Relaxed structures: CoPd

A uniaxial stress strained CoPd along [0001]. Positive strain is tensile. The atoms and the rest of the lattice relaxed, so that the only stress is the imposed one.

CoPd (P3m1), spin-polarized, relaxed in PBE:
{"group": "P3m1", "cell": {"a": 2.691, "c": 12.807}, "sites": [["Co", "1b", "1/3", "2/3", 0.0755], ["Co", "1b", "1/3", "2/3", 0.4112], ["Co", "1c", "2/3", "1/3", 0.9299], ["Pd", "1b", "1/3", "2/3", 0.7637], ["Pd", "1c", "2/3", "1/3", 0.2443], ["Pd", "1c", "2/3", "1/3", 0.5753]]}

CoPd (P3m1), -2.4% uniaxial strain along [0001], spin-polarized, relaxed in PBE:
{"group": "P3m1", "cell": {"a": 2.71, "c": 12.499}, "sites": [["Co", "1b", "1/3", "2/3", 0.0756], ["Co", "1b", "1/3", "2/3", 0.4114], ["Co", "1c", "2/3", "1/3", 0.9297], ["Pd", "1b", "1/3", "2/3", 0.7634], ["Pd", "1c", "2/3", "1/3", 0.2444], ["Pd", "1c", "2/3", "1/3", 0.5756]]}

CoPd (P3m1), -1.2% uniaxial strain along [0001], spin-polarized, relaxed in PBE:
{"group": "P3m1", "cell": {"a": 2.7, "c": 12.653}, "sites": [["Co", "1b", "1/3", "2/3", 0.0756], ["Co", "1b", "1/3", "2/3", 0.4113], ["Co", "1c", "2/3", "1/3", 0.9298], ["Pd", "1b", "1/3", "2/3", 0.7635], ["Pd", "1c", "2/3", "1/3", 0.2444], ["Pd", "1c", "2/3", "1/3", 0.5755]]}

CoPd (P3m1), +1.2% uniaxial strain along [0001], spin-polarized, relaxed in PBE:
{"group": "P3m1", "cell": {"a": 2.682, "c": 12.961}, "sites": [["Co", "1b", "1/3", "2/3", 0.0754], ["Co", "1b", "1/3", "2/3", 0.4111], ["Co", "1c", "2/3", "1/3", 0.9301], ["Pd", "1b", "1/3", "2/3", 0.764], ["Pd", "1c", "2/3", "1/3", 0.2442], ["Pd", "1c", "2/3", "1/3", 0.5752]]}

CoPd (P3m1), +2.4% uniaxial strain along [0001], spin-polarized, relaxed in PBE:
{"group": "P3m1", "cell": {"a": 2.674, "c": 13.114}, "sites": [["Co", "1b", "1/3", "2/3", 0.0753], ["Co", "1b", "1/3", "2/3", 0.411], ["Co", "1c", "2/3", "1/3", 0.9304], ["Pd", "1b", "1/3", "2/3", 0.7643], ["Pd", "1c", "2/3", "1/3", 0.2441], ["Pd", "1c", "2/3", "1/3", 0.5749]]}

CoPd (P3m1), +2.4% uniaxial strain along [0001], other dimensions held, spin-polarized, relaxed in PBE:
{"group": "P3m1", "cell": {"a": 2.691, "c": 13.114}, "sites": [["Co", "1b", "1/3", "2/3", 0.0753], ["Co", "1b", "1/3", "2/3", 0.411], ["Co", "1c", "2/3", "1/3", 0.9304], ["Pd", "1b", "1/3", "2/3", 0.7644], ["Pd", "1c", "2/3", "1/3", 0.2441], ["Pd", "1c", "2/3", "1/3", 0.5747]]}
